Relaxed structures: ScAlN2

In ScAlN2, every Sc atom was replaced by Ti or Y. Each began in the structure of ScAlN2, and the atoms and the lattice relaxed within its symmetry.

TiAlN2 (P4/nmm), relaxed in r2SCAN (VASP) (doubtful):
{"group": "P4/nmm", "origin": 2, "cell": {"a": 2.92, "c": 8.388}, "sites": [["Al", "2c", 0.25, 0.25, 0.6191], ["N", "2c", 0.25, 0.25, 0.3817], ["N", "2c", 0.25, 0.25, 0.8612], ["Ti", "2c", 0.25, 0.25, 0.1206]]}

YAlN2 (P4/nmm), unstable to distortion according to a learned potential, relaxed in PBEsol (Quantum ESPRESSO):
{"group": "P4/nmm", "origin": 2, "cell": {"a": 3.302, "c": 8.668}, "sites": [["Al", "2c", 0.25, 0.25, 0.6145], ["N", "2c", 0.25, 0.25, 0.3979], ["N", "2c", 0.25, 0.25, 0.8497], ["Y", "2c", 0.25, 0.25, 0.145]]}

TiAlN2 (P4/nmm), held on the lattice of ScAlN2, relaxed in r2SCAN (VASP):
{"group": "P4/nmm", "origin": 2, "cell": {"a": 3.081, "c": 8.44}, "sites": [["Al", "2c", 0.25, 0.25, 0.6191], ["N", "2c", 0.25, 0.25, 0.3828], ["N", "2c", 0.25, 0.25, 0.8627], ["Ti", "2c", 0.25, 0.25, 0.1223]]}

TiAlN2 (P4/nmm), held on the lattice of ScAlN2, relaxed in PBEsol (Quantum ESPRESSO):
{"group": "P4/nmm", "origin": 2, "cell": {"a": 3.06, "c": 8.422}, "sites": [["Al", "2c", 0.25, 0.25, 0.6204], ["N", "2c", 0.25, 0.25, 0.3813], ["N", "2c", 0.25, 0.25, 0.8649], ["Ti", "2c", 0.25, 0.25, 0.121]]}
